Crystal record: Ge8SSe7 (Pm)

The starting structure is that of GeSe (Pnma), with 1/8 of the Se replaced by S in one ordered arrangement.

VASP relaxed the cell in rev-vdW-DF2, with PBE PAW potentials (S, Ge_d, Se), a 500 eV cutoff, Gaussian smearing of 0.02 eV. That geometry also served for the hybrid PBE0@PBE (GPAW).

Computing times, on virtual CPUs of a shared server
Method | k-points | One run
rev-vdW-DF2 (VASP) | 3×7×3 | not given
PBE0@PBE (GPAW) | 2×4×2 | 2.9 min on 4 CPUs
One run is the wall time to compute the 16-atom cell from scratch, at fixed geometry with those k-points, plus any analysis of its bands, orbitals and charges, which differs between methods.

The PBE0@PBE k-mesh misses a band edge, which was reached by a step of 0.27 eV along the rev-vdW-DF2 bands. The formation energy's elemental references include the S8 molecule. In rev-vdW-DF2, the conduction edge lies off the points of symmetry and was only roughly located, which at times puts the electron mass 10% or more off.

Monoclinic, Pm (No. 6), with a = 8.745 Å, b = 3.866 Å, c = 10.953 Å, β = 90.2°
S 1a (0.501, 0, 0.3496)
Ge 1b (0.057, 1/2, 0.8772), 1a (0.449, 0, 0.1304), 1a (0.305, 0, 0.6215), 1b (0.194, 1/2, 0.3796), 1b (0.556, 1/2, 0.8756), 1a (0.944, 0, 0.1243), 1a (0.805, 0, 0.6218), 1b (0.681, 1/2, 0.3764)
Se 1b (0.250, 1/2, 0.1482), 1a (0.255, 0, 0.8543), 1a (0.996, 0, 0.3564), 1b (0.503, 1/2, 0.6419), 1b (0.746, 1/2, 0.1442), 1a (0.754, 0, 0.8540), 1b (0.003, 1/2, 0.6446)

Property | Method and value
Band gap (eV) | rev-vdW-DF2 gives 0.68, PBE0@PBE gives 1.76
Formation energy (eV/atom) | rev-vdW-DF2 gives −0.266
Volume per atom (Å³) | rev-vdW-DF2 gives 23.14
Harmonic-mean electron mass (m_e) | rev-vdW-DF2 gives 0.228

In rev-vdW-DF2 the gap is nearly direct; the valence edge is mainly Se p; the conduction edge is mainly Ge p.